Relaxed structures: Sr2PdO3

Films of Sr2PdO3 were cut with (001) or (010) faces. Each has the bulk's composition, and bare surfaces. The in-plane lattice was held at the bulk's, and all atoms relaxed.

The (001) surface of Sr2PdO3 (Immm), 12.7 Å film, relaxed in PBEsol (Quantum ESPRESSO):
12
Lattice="3.9828 0 0 0 3.5069 0 0 0 23.4234" pbc="T T F"
O 1.991 1.753 6.504
Sr 0 0 6.665
O 0 1.753 8.446
Pd 1.991 1.753 8.543
Sr 0 0 10.399
O 1.991 1.753 10.597
O 0 0 12.827
Sr 1.991 1.753 13.024
Pd 0 0 14.88
O 1.991 0 14.977
Sr 1.991 1.753 16.759
O 0 0 16.92
